Relaxed structures: ZnIn2Se4

Biaxial strain was applied to ZnIn2Se4 in the (001) plane. Positive strain is tensile. The atoms and the rest of the lattice relaxed, so that the only stress is the imposed one.

ZnIn2Se4 (I-4), -2% biaxial strain in the (001) plane, relaxed in PBEsol:
{"group": "I-4", "cell": {"a": 5.562, "c": 11.734}, "sites": [["In", "2b", 0, 0, 0.5], ["In", "2d", 0, 0.5, 0.75], ["Se", "8g", 0.2077, 0.2691, 0.1326], ["Zn", "2a", 0, 0, 0]]}

ZnIn2Se4 (I-4), -1% biaxial strain in the (001) plane, relaxed in PBEsol:
{"group": "I-4", "cell": {"a": 5.619, "c": 11.617}, "sites": [["In", "2b", 0, 0, 0.5], ["In", "2d", 0, 0.5, 0.75], ["Se", "8g", 0.2095, 0.2677, 0.1326], ["Zn", "2a", 0, 0, 0]]}

ZnIn2Se4 (I-4), +1% biaxial strain in the (001) plane, relaxed in PBEsol:
{"group": "I-4", "cell": {"a": 5.732, "c": 11.381}, "sites": [["In", "2b", 0, 0, 0.5], ["In", "2d", 0, 0.5, 0.75], ["Se", "8g", 0.2132, 0.2647, 0.1325], ["Zn", "2a", 0, 0, 0]]}

ZnIn2Se4 (I-4), +2% biaxial strain in the (001) plane, relaxed in PBEsol:
{"group": "I-4", "cell": {"a": 5.789, "c": 11.259}, "sites": [["In", "2b", 0, 0, 0.5], ["In", "2d", 0, 0.5, 0.75], ["Se", "8g", 0.2151, 0.2633, 0.1325], ["Zn", "2a", 0, 0, 0]]}

ZnIn2Se4 (I-4), +2% biaxial strain in the (001) plane, other dimensions held, relaxed in PBEsol:
{"group": "I-4", "cell": {"a": 5.789, "c": 11.5}, "sites": [["In", "2b", 0, 0, 0.5], ["In", "2d", 0, 0.5, 0.75], ["Se", "8g", 0.2174, 0.2611, 0.1309], ["Zn", "2a", 0, 0, 0]]}
